Hf3VB4 (Pm)

This crystal was modelled from Ti3VB4 (Pm; itself made from TiB by substitution) by replacing Ti by Hf.

Method
The geometry is from PBE (Quantum ESPRESSO, 50 Ry cutoff) under symmetry constraints. Values from the machine-learned potential PET-OMat-S follow a separate relaxation.

Computing times, on virtual CPUs of a shared server
Method | k-points | One run
PBE (Quantum ESPRESSO) | 8×11×6 | 1.9 min on 8 CPUs
PET-OMat-S | n/a | under 1 s on 1 CPU
One run is the wall time to compute the 8-atom cell from scratch, at fixed geometry with those k-points, plus any analysis of its bands, orbitals and charges, which differs between methods.

The density of states is a broadened average over interpolated bands, and can be 20% or more from the value at the Fermi level itself.

Structure
The crystal is monoclinic (Pm). Its primitive cell in POSCAR format:
Hf3VB4
1.0
0 4.8342 -0.0369
3.1532 0 0
0 0.1317 -6.3529
B Hf V
4 3 1
Direct
0.8951 0.5 0.5401
0.0845 0 0.4798
0.4313 0 0.9707
0.612 0.5 0.021
0.3693 0.5 0.6833
0.6237 0 0.3252
0.1203 0.5 0.1655
0.8639 0 0.8143

Properties
Formation energy (eV/atom): PBE gives −0.693, PET-OMat-S gives −0.702
Volume per atom (Å³): PBE gives 12.10, PET-OMat-S gives 12.03
Bulk modulus (GPa): PET-OMat-S gives 198
Density of states at E_F (states/eV per atom): PBE gives 0.47

It has no band gap in PBE, and the states at the Fermi level are mainly Hf d and V d.

Stability
At 0 K, PET-OMat-S finds no imaginary vibration in a supercell of 32 atoms.